Relaxed structures: MgB2TiO6

One point defect at a time was put into MgB2TiO6: B vacancy; Ti-on-Mg antisite. The perfect cell has 40 atoms. Its lattice was held, and the atoms relaxed.

A neutral Ti-on-Mg antisite in MgB2TiO6 (R-3), 40-atom cell, spin-polarized, relaxed in PBEsol (VASP):
{"group": "R-3", "cell": {"a": 9.313, "c": 14.515}, "sites": [["B", "6c", 0, 0, 0.247], ["B", "18f", 0.0005, 0.5026, 0.2474], ["Mg", "9e", 0, 0.5, 0], ["O", "18f", 0.0067, 0.8549, 0.7531], ["O", "18f", 0.0074, 0.3538, 0.7532], ["O", "18f", 0.0166, 0.8308, 0.0827], ["O", "18f", 0.0236, 0.1828, 0.5798], ["Ti", "3a", 0, 0, 0], ["Ti", "3b", 0, 0, 0.5], ["Ti", "9d", 0, 0.5, 0.5]]}
